Monoclinic SnCdZn2O4 from first principles

This crystal was built from MgCdZn2O4 (Pm; itself made from MgZnO2 by substitution) by replacing Mg by Sn.

We optimised the atoms and lattice with plane-wave PBEsol in VASP, keeping the symmetry. We then ran the hybrid HSE06@PBE (GPAW) and r2SCAN (GPAW) on the result. For comparison we relaxed it with the machine-learned potential MACE-MPA-0.

Computing times, on virtual CPUs of a shared server
Method | k-points | One run
PBEsol (VASP) | 7×10×6 | not given
r2SCAN (GPAW) | 7×10×6 | 10 min on 8 CPUs
HSE06@PBE (GPAW) | 4×6×3 | 5.3 min on 8 CPUs
MACE-MPA-0 | n/a | under 1 s on 1 CPU
One run is the wall time to compute the 8-atom cell from scratch, at fixed geometry with those k-points, plus any analysis of its bands, orbitals and charges, which differs between methods.

The HSE06@PBE k-mesh misses a band edge, which was reached by a step of 0.34 eV along the PBEsol bands.

The crystal is monoclinic (Pm). Its primitive cell in POSCAR format:
SnCdZn2O4
1.0
5.8626 0 -0.3102
0 -3.3944 0
0.3314 0 -5.5534
O Sn Zn Cd
4 1 2 1
Direct
0.8831 0 0.8802
0.3025 0.5 0.6907
0.9235 0.5 0.3459
0.3801 0 0.1293
0.5066 0 0.7662
0.9683 0.5 0.6962
0.0332 0 0.1826
0.5468 0.5 0.3089

Zn has 4 O at 1.96 to 2.02 Å; Cd has 4 O at 2.24 to 2.43 Å; Sn has 4 O at 2.07 to 2.37 Å.

Property | Method and value
Band gap (eV) | PBEsol gives 0.36, HSE06@PBE gives 0.95, r2SCAN gives 0.59
Formation energy (eV/atom) | PBEsol gives −1.236, MACE-MPA-0 gives −1.299
Volume per atom (Å³) | PBEsol gives 13.77, MACE-MPA-0 gives 14.67
Bulk modulus (GPa) | MACE-MPA-0 gives 68
Harmonic-mean electron mass (m_e) | PBEsol gives 0.651

In PBEsol the gap is indirect; the valence edge is mainly O p and Sn s. Local-orbital optB88-vdW in the program SIESTA disagrees on the harmonic-mean electron mass, giving 0.828 m_e.

At 0 K, MACE-MPA-0 finds no imaginary vibration in a supercell of 16 atoms.